Relaxed structures: SrCaHfZrO6

Hydrostatic pressure was applied to SrCaHfZrO6. The atoms and the lattice relaxed at each pressure.

SrCaHfZrO6 (F-43m), at 3 GPa, relaxed in r2SCAN (VASP):
{"group": "F-43m", "cell": {"a": 8.175}, "sites": [["Ca", "4d", 0.25, 0.25, 0.75], ["Hf", "4a", 0, 0, 0], ["O", "24f", 0, 0, 0.2487], ["Sr", "4c", 0.25, 0.25, 0.25], ["Zr", "4b", 0, 0, 0.5]]}

SrCaHfZrO6 (F-43m), at 3 GPa, relaxed in PBEsol (VASP):
{"group": "F-43m", "cell": {"a": 8.151}, "sites": [["Ca", "4d", 0.25, 0.25, 0.75], ["Hf", "4a", 0, 0, 0], ["O", "24f", 0, 0, 0.2489], ["Sr", "4c", 0.25, 0.25, 0.25], ["Zr", "4b", 0, 0, 0.5]]}

SrCaHfZrO6 (F-43m), at 6 GPa, relaxed in r2SCAN (VASP):
{"group": "F-43m", "cell": {"a": 8.133}, "sites": [["Ca", "4d", 0.25, 0.25, 0.75], ["Hf", "4a", 0, 0, 0], ["O", "24f", 0, 0, 0.2487], ["Sr", "4c", 0.25, 0.25, 0.25], ["Zr", "4b", 0, 0, 0.5]]}

SrCaHfZrO6 (F-43m), at 6 GPa, relaxed in PBEsol (VASP):
{"group": "F-43m", "cell": {"a": 8.108}, "sites": [["Ca", "4d", 0.25, 0.25, 0.75], ["Hf", "4a", 0, 0, 0], ["O", "24f", 0, 0, 0.2489], ["Sr", "4c", 0.25, 0.25, 0.25], ["Zr", "4b", 0, 0, 0.5]]}

SrCaHfZrO6 (F-43m), at 12 GPa, relaxed in r2SCAN (VASP):
{"group": "F-43m", "cell": {"a": 8.056}, "sites": [["Ca", "4d", 0.25, 0.25, 0.75], ["Hf", "4a", 0, 0, 0], ["O", "24f", 0, 0, 0.2488], ["Sr", "4c", 0.25, 0.25, 0.25], ["Zr", "4b", 0, 0, 0.5]]}

SrCaHfZrO6 (F-43m), at 12 GPa, relaxed in PBEsol (VASP):
{"group": "F-43m", "cell": {"a": 8.031}, "sites": [["Ca", "4d", 0.25, 0.25, 0.75], ["Hf", "4a", 0, 0, 0], ["O", "24f", 0, 0, 0.249], ["Sr", "4c", 0.25, 0.25, 0.25], ["Zr", "4b", 0, 0, 0.5]]}
